Relaxed structures: Hf3Ru4Fe

One point defect at a time was put into Hf3Ru4Fe: Hf-on-Fe antisite; Hf-on-Ru antisite (9-fold site). The perfect cell has 32 atoms. Its lattice was held, and the atoms relaxed.

Hf3Ru4Fe (P4/mmm), spin-polarized, relaxed in PBEsol:
{"group": "P4/mmm", "cell": {"a": 3.172, "c": 12.417}, "sites": [["Fe", "1b", 0, 0, 0.5], ["Hf", "1a", 0, 0, 0], ["Hf", "2g", 0, 0, 0.2621], ["Ru", "2h", 0.5, 0.5, 0.1292], ["Ru", "2h", 0.5, 0.5, 0.3875]]}

A neutral Hf-on-Fe antisite in Hf3Ru4Fe (P4/mmm), 32-atom cell, spin-polarized, relaxed in PBEsol (doubtful: the result may have an error that comes from the set-up or the analysis):
{"group": "I4/mmm", "cell": {"a": 6.345, "c": 24.833}, "sites": [["Fe", "2b", 0, 0, 0.5], ["Fe", "4c", 0, 0.5, 0], ["Hf", "2a", 0, 0, 0], ["Hf", "4d", 0, 0.5, 0.25], ["Hf", "4e", 0, 0, 0.1229], ["Hf", "4e", 0, 0, 0.2508], ["Hf", "4e", 0, 0, 0.3804], ["Hf", "8g", 0, 0.5, 0.1197], ["Ru", "16m", 0.2468, 0.2468, 0.4416], ["Ru", "16m", 0.2497, 0.2497, 0.3139]]}

A neutral Hf-on-Fe antisite in Hf3Ru4Fe (P4/mmm), 32-atom cell, spin-polarized, relaxed in r2SCAN (doubtful: the result may have an error that comes from the set-up or the analysis):
{"group": "I4/mmm", "cell": {"a": 6.389, "c": 25.069}, "sites": [["Fe", "2b", 0, 0, 0.5], ["Fe", "4c", 0, 0.5, 0], ["Hf", "2a", 0, 0, 0], ["Hf", "4d", 0, 0.5, 0.25], ["Hf", "4e", 0, 0, 0.1231], ["Hf", "4e", 0, 0, 0.2507], ["Hf", "4e", 0, 0, 0.3799], ["Hf", "8g", 0, 0.5, 0.1202], ["Ru", "16m", 0.2471, 0.2471, 0.4413], ["Ru", "16m", 0.2498, 0.2498, 0.3138]]}

A neutral Hf-on-Ru antisite (9-fold site) in Hf3Ru4Fe (P4/mmm), 32-atom cell, spin-polarized, relaxed in PBEsol:
{"group": "I4mm", "cell": {"a": 6.345, "c": 24.833}, "sites": [["Fe", "8c", 0.2398, 0.2398, 0.0008], ["Hf", "2a", 0, 0, 0.4539], ["Hf", "8c", 0.2463, 0.2463, 0.8788], ["Hf", "8c", 0.2495, 0.2495, 0.2489], ["Hf", "8c", 0.2497, 0.2497, 0.119], ["Ru", "2a", 0, 0, 0.0579], ["Ru", "2a", 0, 0, 0.1855], ["Ru", "2a", 0, 0, 0.3152], ["Ru", "2a", 0, 0, 0.5592], ["Ru", "2a", 0, 0, 0.6861], ["Ru", "2a", 0, 0, 0.8145], ["Ru", "2a", 0, 0, 0.9429], ["Ru", "4b", 0, 0.5, 0.056], ["Ru", "4b", 0, 0.5, 0.1851], ["Ru", "4b", 0, 0.5, 0.3133], ["Ru", "4b", 0, 0.5, 0.4431]]}

A neutral Hf-on-Ru antisite (9-fold site) in Hf3Ru4Fe (P4/mmm), 32-atom cell, spin-polarized, relaxed in r2SCAN:
{"group": "I4mm", "cell": {"a": 6.389, "c": 25.069}, "sites": [["Fe", "8c", 0.2371, 0.2371, 0.5012], ["Hf", "2a", 0, 0, 0.9534], ["Hf", "8c", 0.246, 0.246, 0.3782], ["Hf", "8c", 0.2495, 0.2495, 0.7489], ["Hf", "8c", 0.25, 0.25, 0.6195], ["Ru", "2a", 0, 0, 0.0581], ["Ru", "2a", 0, 0, 0.1862], ["Ru", "2a", 0, 0, 0.314], ["Ru", "2a", 0, 0, 0.442], ["Ru", "2a", 0, 0, 0.559], ["Ru", "2a", 0, 0, 0.6858], ["Ru", "2a", 0, 0, 0.815], ["Ru", "4b", 0, 0.5, 0.0569], ["Ru", "4b", 0, 0.5, 0.1855], ["Ru", "4b", 0, 0.5, 0.3131], ["Ru", "4b", 0, 0.5, 0.4424]]}
